Relaxed structures: MgAu2F8

Sheets with different numbers of (001) layers were taken from layered MgAu2F8, stacked as in the bulk. Indices refer to the conventional cell of the ordered crystal (C2/m). Each sheet stands free in vacuum, and its atoms and in-plane lattice relaxed.

MgAu2F8 (C2/m), relaxed in HSE06+D3 (VASP):
{"group": "C2/m", "cell": {"a": 8.938, "b": 6.474, "c": 5.465, "beta": 101.11}, "sites": [["Au", "4i", 0.1446, 0.5, 0.2476], ["F", "4i", 0.0671, 0.5, 0.7437], ["F", "4i", 0.1392, 0, 0.7631], ["F", "8j", 0.1369, 0.2013, 0.2282], ["Mg", "2a", 0, 0, 0]]}

MgAu2F8 (C2/m), relaxed in rVV10 (our DFT code):
{"group": "C2/m", "cell": {"a": 8.988, "b": 6.522, "c": 5.402, "beta": 101.9}, "sites": [["Au", "4i", 0.1485, 0.5, 0.2553], ["F", "4i", 0.0682, 0.5, 0.7443], ["F", "4i", 0.1307, 0, 0.7471], ["F", "8j", 0.1426, 0.1966, 0.2354], ["Mg", "2a", 0, 0, 0]]}

MgAu2F8 (C2/m), relaxed in r2SCAN+rVV10 (our DFT code):
{"group": "C2/m", "cell": {"a": 8.839, "b": 6.433, "c": 5.322, "beta": 102.74}, "sites": [["Au", "4i", 0.1484, 0.5, 0.2561], ["F", "4i", 0.0678, 0.5, 0.7435], ["F", "4i", 0.1317, 0, 0.7487], ["F", "8j", 0.1427, 0.1984, 0.2373], ["Mg", "2a", 0, 0, 0]]}

A sheet of MgAu2F8 (C2/m), 1 layer, relaxed in HSE06+D3 (VASP):
11
Lattice="5.5348 -0.007 0 -1.7231 5.2597 0 0 0 15.7024" pbc="T T F"
F 2.619 2.109 6.363
Au 1.093 3.216 6.535
F 0.002 1.624 6.624
F -0.481 4.358 6.634
F 2.268 4.747 6.624
Mg 0 0 7.851
F 1.544 0.505 9.078
F 4.292 0.895 9.068
F 3.81 3.629 9.078
Au 2.719 2.036 9.167
F 1.192 3.144 9.34

A sheet of MgAu2F8 (C2/m), 1 layer, relaxed in rVV10 (our DFT code):
11
Lattice="5.5806 -0.0098 0 -1.7399 5.3024 0 0 0 15.7024" pbc="T T F"
F 2.652 2.115 6.382
Au 1.091 3.248 6.532
F -0.039 1.632 6.613
F -0.518 4.416 6.578
F 2.277 4.823 6.613
Mg 0 0 7.851
F 1.563 0.469 9.089
F 4.359 0.877 9.125
F 3.879 3.661 9.089
Au 2.75 2.044 9.17
F 1.188 3.178 9.321

A sheet of MgAu2F8 (C2/m), 1 layer, relaxed in r2SCAN+D3(BJ) (our DFT code):
11
Lattice="5.51 -0.0023 0 -1.7109 5.2376 0 0 0 15.7024" pbc="T T F"
F 2.636 2.083 6.385
Au 1.104 3.195 6.55
F -0.002 1.607 6.623
F -0.474 4.34 6.627
F 2.27 4.739 6.623
Mg 0 0 7.851
F 1.529 0.496 9.079
F 4.273 0.895 9.075
F 3.801 3.628 9.079
Au 2.695 2.041 9.153
F 1.163 3.152 9.318

A sheet of MgAu2F8 (C2/m), 1 layer, relaxed in r2SCAN+rVV10 (our DFT code):
11
Lattice="5.4967 -0.0007 0 -1.7053 5.2255 0 0 0 15.7024" pbc="T T F"
F 2.632 2.078 6.402
F -0.01 1.606 6.63
Au 1.099 3.191 6.556
F -0.479 4.335 6.618
F 2.261 4.736 6.63
Mg 0 0 7.851
F 1.53 0.489 9.073
F 4.27 0.889 9.084
Au 2.692 2.034 9.147
F 3.801 3.618 9.073
F 1.16 3.146 9.3

A sheet of MgAu2F8 (C2/m), 2 layers, relaxed in HSE06+D3 (VASP):
22
Lattice="5.5224 -0.0033 0 -1.7157 5.2491 0 0 0 20.988" pbc="T T F"
F 2.597 2.12 6.285
Au 1.071 3.227 6.459
F -0.022 1.635 6.562
F -0.503 4.369 6.564
F 2.246 4.759 6.562
Mg 5.503 0.011 7.792
F 1.537 0.502 9.02
F 4.283 0.896 9.049
F 3.807 3.629 9.02
Au 2.71 2.037 9.11
F 1.172 3.154 9.174
F 1.737 2.743 11.814
Au 0.199 3.86 11.878
F -1.374 5.001 11.939
F 3.088 0.146 11.968
F 4.625 2.265 11.968
Mg 4.645 0.634 13.196
F 0.664 1.138 14.426
F 3.412 1.528 14.424
F 2.931 4.262 14.426
Au 1.838 2.67 14.529
F 0.313 3.777 14.703

A sheet of MgAu2F8 (C2/m), 2 layers, relaxed in rVV10 (our DFT code):
22
Lattice="5.5658 -0.0057 0 -1.7315 5.2896 0 0 0 20.988" pbc="T T F"
F 2.622 2.131 6.372
Au 1.06 3.264 6.508
F -0.072 1.648 6.606
F -0.55 4.432 6.555
F 2.245 4.841 6.606
Mg 5.54 0.013 7.845
F 1.553 0.464 9.09
F 3.875 3.664 9.09
F 4.348 0.878 9.165
Au 2.74 2.045 9.177
F 1.163 3.189 9.203
F 1.767 2.751 11.785
Au 0.19 3.896 11.811
F -1.418 5.062 11.823
F 3.108 0.187 11.898
F 4.621 2.271 11.898
Mg 4.687 0.632 13.143
F 0.684 1.099 14.382
F 3.479 1.508 14.433
F 3.001 4.292 14.382
Au 1.87 2.676 14.48
F 0.308 3.81 14.616

A sheet of MgAu2F8 (C2/m), 2 layers, relaxed in r2SCAN+D3(BJ) (our DFT code):
22
Lattice="5.4984 -0.0018 0 -1.7068 5.2268 0 0 0 20.988" pbc="T T F"
F 2.611 2.093 6.393
F -0.029 1.617 6.644
Au 1.08 3.205 6.55
F -0.499 4.351 6.633
F 2.245 4.751 6.644
Mg 5.484 0.009 7.873
F 1.533 0.48 9.104
F 4.277 0.884 9.147
F 3.811 3.619 9.104
Au 2.7 2.029 9.18
F 1.153 3.152 9.22
F 1.746 2.721 11.768
Au 0.198 3.844 11.808
F -1.379 4.989 11.841
F 3.072 0.167 11.884
F 4.585 2.253 11.884
Mg 4.62 0.636 13.115
F 0.653 1.123 14.344
F 2.927 4.256 14.344
F 3.398 1.523 14.355
Au 1.819 2.669 14.437
F 0.287 3.78 14.595

A sheet of MgAu2F8 (C2/m), 2 layers, relaxed in r2SCAN+rVV10 (our DFT code):
22
Lattice="5.4807 0.0038 0 -1.696 5.2117 0 0 0 20.988" pbc="T T F"
F 2.652 2.056 6.442
Au 1.119 3.169 6.585
F 0.009 1.584 6.68
F -0.458 4.314 6.655
F 2.281 4.716 6.68
Mg -1.672 5.194 7.904
F 1.571 0.446 9.134
F 3.848 3.584 9.134
F 4.31 0.853 9.193
Au 2.733 1.997 9.212
F 1.186 3.121 9.23
F 1.709 2.741 11.758
Au 0.161 3.864 11.776
F -1.415 5.008 11.795
F 3.02 0.204 11.854
F 4.527 2.281 11.854
Mg 4.567 0.667 13.084
F 0.614 1.145 14.308
F 3.353 1.548 14.332
F 2.886 4.277 14.308
Au 1.776 2.693 14.403
F 0.243 3.805 14.546
